Relaxed structures: Na2CdSnS4

Shear strain was applied to Na2CdSnS4 between [110] and [001]. The strain is the decrease of the right angle between them, in hundredths of a radian. Only the atoms relaxed in the strained cells.

Na2CdSnS4 (I-4), relaxed in OFR2 (VASP):
{"group": "I-4", "cell": {"a": 6.471, "c": 9.875}, "sites": [["Cd", "2b", 0, 0, 0.5], ["Na", "2a", 0, 0, 0], ["Na", "2d", 0, 0.5, 0.75], ["S", "8g", 0.2139, 0.2647, 0.3749], ["Sn", "2c", 0, 0.5, 0.25]]}

Na2CdSnS4 (I-4), +1.12% shear strain between [110] and [001], relaxed in r2SCAN (our DFT code):
8
Lattice="0.0285 5.1434 4.5583 -0.0285 -5.1434 4.5583 4.5583 0.0258 -4.5583" pbc="T T T"
S 4.328 1.415 -2.171
Na 4.521 -5.016 -0.007
Cd 4.554 0.127 0.006
S 2.386 -1.179 0.246
Sn 2.265 -2.457 2.278
Na 2.285 2.686 2.282
S 2.168 -1.189 4.315
S 0.26 1.41 6.727

Na2CdSnS4 (I-4), +1.12% shear strain between [110] and [001], relaxed in PBEsol (our DFT code):
8
Lattice="0.0285 5.0723 4.5556 -0.0285 -5.0723 4.5556 4.5556 0.0255 -4.5556" pbc="T T T"
S 4.331 1.383 -2.16
Na 4.518 -4.947 -0.007
Cd 4.551 0.125 0.006
S 2.395 -1.151 0.241
Sn 2.264 -2.423 2.276
Na 2.283 2.649 2.28
S 2.157 -1.162 4.318
S 0.254 1.379 6.713

Na2CdSnS4 (I-4), +2.25% shear strain between [110] and [001], relaxed in r2SCAN (our DFT code):
8
Lattice="0.0572 5.1434 4.5583 -0.0572 -5.1434 4.5583 4.5583 0.0519 -4.5583" pbc="T T T"
S 4.344 1.43 -2.173
Na 4.483 -4.99 -0.014
Cd 4.548 0.153 0.011
S 2.384 -1.161 0.248
Sn 2.252 -2.444 2.276
Na 2.291 2.699 2.285
S 2.166 -1.181 4.317
S 0.275 1.42 6.726

Na2CdSnS4 (I-4), +2.25% shear strain between [110] and [001], relaxed in PBEsol (our DFT code):
8
Lattice="0.0572 5.0723 4.5556 -0.0572 -5.0723 4.5556 4.5556 0.0512 -4.5556" pbc="T T T"
S 4.346 1.398 -2.161
Na 4.481 -4.921 -0.014
Cd 4.547 0.151 0.012
S 2.393 -1.132 0.242
Sn 2.25 -2.411 2.274
Na 2.288 2.662 2.283
S 2.156 -1.154 4.32
S 0.269 1.39 6.712

Na2CdSnS4 (I-4), +3.38% shear strain between [110] and [001], relaxed in r2SCAN (our DFT code):
8
Lattice="0.0859 5.1434 4.5583 -0.0859 -5.1434 4.5583 4.5583 0.0779 -4.5583" pbc="T T T"
S 4.359 1.446 -2.174
Na 4.445 -4.963 -0.022
Cd 4.543 0.18 0.016
S 2.382 -1.143 0.249
Sn 2.238 -2.431 2.274
Na 2.297 2.712 2.287
S 2.164 -1.174 4.318
S 0.29 1.43 6.725

Na2CdSnS4 (I-4), +3.38% shear strain between [110] and [001], relaxed in PBEsol (our DFT code):
8
Lattice="0.0859 5.0723 4.5556 -0.0859 -5.0723 4.5556 4.5556 0.0769 -4.5556" pbc="T T T"
S 4.361 1.413 -2.163
Na 4.443 -4.895 -0.022
Cd 4.542 0.177 0.017
S 2.392 -1.114 0.243
Sn 2.237 -2.398 2.273
Na 2.293 2.675 2.286
S 2.154 -1.147 4.321
S 0.284 1.401 6.711
